Relaxed structures: HfTi3O8

One point defect at a time was put into HfTi3O8: Ti vacancy (site 1 of 3); Ti vacancy (site 3 of 3). The perfect cell has 24 atoms. Its lattice was held, and the atoms relaxed.

HfTi3O8 (P2), relaxed in PBEsol (VASP):
{"group": "P2", "cell": {"a": 4.635, "b": 5.547, "c": 4.959, "beta": 90.9}, "sites": [["Hf", "1d", 0.5, 0.8222, 0.5], ["O", "2e", 0.2122, 0.6064, 0.6789], ["O", "2e", 0.2359, 0.3815, 0.1766], ["O", "2e", 0.266, 0.8869, 0.1534], ["O", "2e", 0.2718, 0.1214, 0.6704], ["Ti", "1a", 0, 0.6736, 0], ["Ti", "1b", 0, 0.3272, 0.5], ["Ti", "1c", 0.5, 0.1844, 0]]}

A neutral Ti vacancy (site 3 of 3) in HfTi3O8 (P2), 24-atom cell, relaxed in PBEsol (VASP):
23
Lattice="-4.5954 0 4.9227 4.6741 0 4.9955 -4.6348 5.5471 -0.0364" pbc="T T T"
O -3.354 3.401 0.841
O -1.336 2.154 1.589
Hf 0.02 0.979 2.48
Ti -2.299 3.612 2.631
O -3.332 2.238 3.265
O -3.512 4.879 3.315
O -0.978 3.54 3.916
O -5.876 3.401 4.045
O -1.043 0.485 4.12
Ti -4.721 4.597 4.845
Ti 2.357 1.849 4.977
Ti 0.165 4.597 5.037
O 1.08 0.671 5.676
O -3.513 0.485 5.762
O -3.578 3.54 5.966
O -5.702 4.908 6.524
O -1.224 2.238 6.617
O -1.044 4.879 6.567
Ti -2.257 3.612 7.251
Hf 0.059 0.955 7.439
O -3.22 2.154 8.293
O -3.45 4.908 8.281
O -0.962 0.671 9.201
